Crystal record: SrRu2O6 (P63/mcm)

The starting structure is a calculated one from the Open Quantum Materials Database.

PBEsol: plane-wave DFT (our DFT code), gave the structure
MACE-MPA-0: machine-learned potential, relaxed for itself

Computing times, on virtual CPUs of a shared AMD EPYC server
Method | k-points | One run
PBEsol (our DFT code) | 5×5×2 | 26 s on 1 CPU
mBEEF (VASP) | 5×5×2 | not given
r2SCAN (our DFT code) | 5×5×2 | 13 s on 1 CPU
MACE-MPA-0 | n/a | under 1 s on 1 CPU
One run is the wall time to compute the 18-atom cell from scratch, at fixed geometry with those k-points, plus any analysis of its bands, orbitals and charges, which differs between methods.

Hexagonal, P63/mcm (No. 193), with a = 5.224 Å, c = 10.283 Å
O 12k (0, 0.3813, 0.0993)
Sr 2a (0, 0, 1/4)
Ru 4d (1/3, 2/3, 0)

Sr has 6 O at 2.52 Å; Ru has 6 O at 1.92 Å.

Property | PBEsol | MACE-MPA-0
Formation energy (eV/atom) | −1.513 | −1.591
Volume per atom (Å³) | 13.50 | 14.72
Bulk modulus (GPa) | 101 | 79
Shear modulus (GPa) | 35 | 27
Debye temperature from elasticity (K) | 360 | 323
Highest TO phonon at Γ (cm⁻¹) | 647 | 534

It has no band gap in PBEsol. The hybrid HISS in our DFT code has no result, as its electronic state failed the program's own checks.

A sample of this composition has been made, with a cell that fits P-31m (Tian et al., 2015).

At 0 K, PBEsol finds no imaginary vibration at the zone centre.